Relaxed structures: PdTe

In PdTe, a fraction x of the Te atoms was replaced by S. Every composition used one cell of 12 atoms with 6 of these sites, and the atoms and the lattice relaxed.

PdTe (P63/mmc), relaxed in r2SCAN:
{"group": "P6_3/mmc", "cell": {"a": 4.185, "c": 5.735}, "sites": [["Pd", "2a", 0, 0, 0], ["Te", "2c", "1/3", "2/3", 0.25]]}

PdTe (P63/mmc), relaxed in HSE06:
{"group": "P6_3/mmc", "cell": {"a": 4.163, "c": 5.694}, "sites": [["Pd", "2a", 0, 0, 0], ["Te", "2c", "1/3", "2/3", 0.25]]}

Pd6Te5S (R32), relaxed in HSE06:
{"group": "R32", "cell": {"a": 7.067, "c": 17.083}, "sites": [["Pd", "18f", 0.0012, 0.6784, 0.9174], ["S", "3a", 0, 0, 0], ["Te", "6c", 0, 0, 0.3323], ["Te", "9e", 0, 0.3302, 0.5]]}

Pd3TeS2 (R32), unstable to distortion according to a learned potential, relaxed in PBEsol:
{"group": "R32", "cell": {"a": 6.583, "c": 16.861}, "sites": [["Pd", "18f", 0.0139, 0.6515, 0.5815], ["S", "3a", 0, 0, 0], ["S", "9e", 0, 0.3307, 0.5], ["Te", "6c", 0, 0, 0.3397]]}

Pd3TeS2 (R32), unstable to distortion according to a learned potential, relaxed in HSE06:
{"group": "R32", "cell": {"a": 6.568, "c": 17.204}, "sites": [["Pd", "18f", 0.0078, 0.6466, 0.5818], ["S", "3a", 0, 0, 0], ["S", "9e", 0, 0.3319, 0.5], ["Te", "6c", 0, 0, 0.3419]]}

Pd6TeS5 (R32), unstable to distortion according to a learned potential, relaxed in PBEsol:
{"group": "R32", "cell": {"a": 6.41, "c": 16.859}, "sites": [["Pd", "18f", 0.0046, 0.3075, 0.7489], ["S", "6c", 0, 0, 0.1512], ["S", "9d", 0, 0.6555, 0], ["Te", "3b", 0, 0, 0.5]]}

Pd6TeS5 (R32), unstable to distortion according to a learned potential, relaxed in HSE06:
{"group": "R32", "cell": {"a": 6.41, "c": 17.31}, "sites": [["Pd", "18f", 0.0077, 0.3215, 0.7478], ["S", "6c", 0, 0, 0.1465], ["S", "9d", 0, 0.6417, 0], ["Te", "3b", 0, 0, 0.5]]}

PdS (P63/mmc), relaxed in r2SCAN:
{"group": "P6_3/mmc", "cell": {"a": 3.6, "c": 5.782}, "sites": [["Pd", "2a", 0, 0, 0], ["S", "2c", "1/3", "2/3", 0.25]]}

PdS (P63/mmc), relaxed in HSE06:
{"group": "P6_3/mmc", "cell": {"a": 3.574, "c": 5.77}, "sites": [["Pd", "2a", 0, 0, 0], ["S", "2c", "1/3", "2/3", 0.25]]}
